Relaxed structures: NbNiSn

In NbNiSn, every Sn atom was replaced by Al, Ge or Cd. Each began in the structure of NbNiSn, and the atoms and the lattice relaxed within its symmetry.

NbNiSn (F-43m), relaxed in LDA (Quantum ESPRESSO):
{"group": "F-43m", "cell": {"a": 5.886}, "sites": [["Nb", "4a", 0, 0, 0], ["Ni", "4c", 0.25, 0.25, 0.25], ["Sn", "4b", 0, 0, 0.5]]}

NbNiSn (F-43m), relaxed in TPSS (VASP):
{"group": "F-43m", "cell": {"a": 5.967}, "sites": [["Nb", "4a", 0, 0, 0], ["Ni", "4c", 0.25, 0.25, 0.25], ["Sn", "4b", 0, 0, 0.5]]}

NbNiSn (F-43m), relaxed in TM (VASP):
{"group": "F-43m", "cell": {"a": 5.945}, "sites": [["Nb", "4a", 0, 0, 0], ["Ni", "4c", 0.25, 0.25, 0.25], ["Sn", "4b", 0, 0, 0.5]]}

NbNiAl (F-43m), relaxed in PBEsol (our DFT code):
{"group": "F-43m", "cell": {"a": 5.718}, "sites": [["Al", "4b", 0, 0, 0.5], ["Nb", "4a", 0, 0, 0], ["Ni", "4c", 0.25, 0.25, 0.25]]}

NbNiAl (F-43m), relaxed in LDA (Quantum ESPRESSO):
{"group": "F-43m", "cell": {"a": 5.67}, "sites": [["Al", "4b", 0, 0, 0.5], ["Nb", "4a", 0, 0, 0], ["Ni", "4c", 0.25, 0.25, 0.25]]}

NbNiAl (F-43m), relaxed in TPSS (VASP):
{"group": "F-43m", "cell": {"a": 5.741}, "sites": [["Al", "4b", 0, 0, 0.5], ["Nb", "4a", 0, 0, 0], ["Ni", "4c", 0.25, 0.25, 0.25]]}

NbNiAl (F-43m), relaxed in TM (VASP):
{"group": "F-43m", "cell": {"a": 5.723}, "sites": [["Al", "4b", 0, 0, 0.5], ["Nb", "4a", 0, 0, 0], ["Ni", "4c", 0.25, 0.25, 0.25]]}

NbNiGe (F-43m), relaxed in PBEsol (our DFT code):
{"group": "F-43m", "cell": {"a": 5.685}, "sites": [["Ge", "4b", 0, 0, 0.5], ["Nb", "4a", 0, 0, 0], ["Ni", "4c", 0.25, 0.25, 0.25]]}

NbNiGe (F-43m), relaxed in LDA (Quantum ESPRESSO):
{"group": "F-43m", "cell": {"a": 5.64}, "sites": [["Ge", "4b", 0, 0, 0.5], ["Nb", "4a", 0, 0, 0], ["Ni", "4c", 0.25, 0.25, 0.25]]}

NbNiGe (F-43m), relaxed in TPSS (VASP):
{"group": "F-43m", "cell": {"a": 5.694}, "sites": [["Ge", "4b", 0, 0, 0.5], ["Nb", "4a", 0, 0, 0], ["Ni", "4c", 0.25, 0.25, 0.25]]}

NbNiGe (F-43m), relaxed in TM (VASP):
{"group": "F-43m", "cell": {"a": 5.692}, "sites": [["Ge", "4b", 0, 0, 0.5], ["Nb", "4a", 0, 0, 0], ["Ni", "4c", 0.25, 0.25, 0.25]]}

NbNiCd (F-43m), relaxed in PBEsol (our DFT code):
{"group": "F-43m", "cell": {"a": 5.911}, "sites": [["Cd", "4b", 0, 0, 0.5], ["Nb", "4a", 0, 0, 0], ["Ni", "4c", 0.25, 0.25, 0.25]]}

NbNiCd (F-43m), relaxed in LDA (Quantum ESPRESSO):
{"group": "F-43m", "cell": {"a": 5.849}, "sites": [["Cd", "4b", 0, 0, 0.5], ["Nb", "4a", 0, 0, 0], ["Ni", "4c", 0.25, 0.25, 0.25]]}

NbNiCd (F-43m), relaxed in TPSS (VASP):
{"group": "F-43m", "cell": {"a": 5.953}, "sites": [["Cd", "4b", 0, 0, 0.5], ["Nb", "4a", 0, 0, 0], ["Ni", "4c", 0.25, 0.25, 0.25]]}

NbNiCd (F-43m), relaxed in TM (VASP):
{"group": "F-43m", "cell": {"a": 5.933}, "sites": [["Cd", "4b", 0, 0, 0.5], ["Nb", "4a", 0, 0, 0], ["Ni", "4c", 0.25, 0.25, 0.25]]}

NbNiGe (F-43m), held on the lattice of NbNiSn, spin-polarized, relaxed in r2SCAN (our DFT code):
{"group": "F-43m", "cell": {"a": 5.974}, "sites": [["Ge", "4b", 0, 0, 0.5], ["Nb", "4a", 0, 0, 0], ["Ni", "4c", 0.25, 0.25, 0.25]]}

NbNiGe (F-43m), held on the lattice of NbNiSn, spin-polarized, relaxed in PBEsol (our DFT code):
{"group": "F-43m", "cell": {"a": 5.936}, "sites": [["Ge", "4b", 0, 0, 0.5], ["Nb", "4a", 0, 0, 0], ["Ni", "4c", 0.25, 0.25, 0.25]]}

NbNiGe (F-43m), held on the lattice of NbNiSn, spin-polarized, relaxed in LDA (Quantum ESPRESSO):
{"group": "F-43m", "cell": {"a": 5.886}, "sites": [["Ge", "4b", 0, 0, 0.5], ["Nb", "4a", 0, 0, 0], ["Ni", "4c", 0.25, 0.25, 0.25]]}

NbNiGe (F-43m), held on the lattice of NbNiSn, spin-polarized, relaxed in TPSS (VASP):
{"group": "F-43m", "cell": {"a": 5.966}, "sites": [["Ge", "4b", 0, 0, 0.5], ["Nb", "4a", 0, 0, 0], ["Ni", "4c", 0.25, 0.25, 0.25]]}

NbNiGe (F-43m), held on the lattice of NbNiSn, spin-polarized, relaxed in TM (VASP):
{"group": "F-43m", "cell": {"a": 5.945}, "sites": [["Ge", "4b", 0, 0, 0.5], ["Nb", "4a", 0, 0, 0], ["Ni", "4c", 0.25, 0.25, 0.25]]}
